Computed properties of BiNbO4 (I-4m2)

The starting structure is that of TiO2 (I4_1/amd), with Ti replaced by equal parts of Bi and Nb in one ordered arrangement.

PBE: plane-wave DFT (Quantum ESPRESSO), gave the structure
SevenNet-l3i5: machine-learned potential, relaxed for itself

Computing times, on virtual CPUs of a shared server
Method | k-points | One run
PBE (Quantum ESPRESSO) | 7×7×7 | 2 min on 1 CPU
r2SCAN (VASP) | 7×7×7 | not given
SevenNet-l3i5 | n/a | under 1 s on 1 CPU
One run is the wall time to compute the 6-atom cell from scratch, at fixed geometry with those k-points, plus any analysis of its bands, orbitals and charges, which differs between methods.

A machine-learned potential finds that this structure, once disturbed, distorts and gains at least 52 meV per atom. Spin-orbit coupling is left out of the properties listed below, though the crystal holds Bi.

{"space_group": "I-4m2 (No. 119)", "abc_angstrom": [3.991, 3.991, 12.118], "angles": [90, 90, 90], "sites": [["O", "4f", 0.5, 0, 0.0223], ["O", "4e", 0, 0, 0.1663], ["Nb", "2a", 0, 0, 0], ["Bi", "2d", 0.5, 0, 0.25]]}

Nb has 6 O at 2.01 Å; Bi has 6 O at 2.24 to 2.76 Å.

At 0 K, SevenNet-l3i5 finds it unstable, with imaginary vibration at the zone centre (down to 174i cm⁻¹).

Property | PBE | SevenNet-l3i5
Band gap (eV) | 1.09 | n/a
Formation energy (eV/atom) | −2.020 | −1.960
Volume per atom (Å³) | 16.09 | 16.29
Harmonic-mean hole mass (m_e) | 0.80 | n/a

In PBE the gap is indirect; the valence edge is mainly O p; the conduction edge is mainly Nb d.

A sample of this composition has been made, with a cell that fits P-1 (Muktha et al., 2006).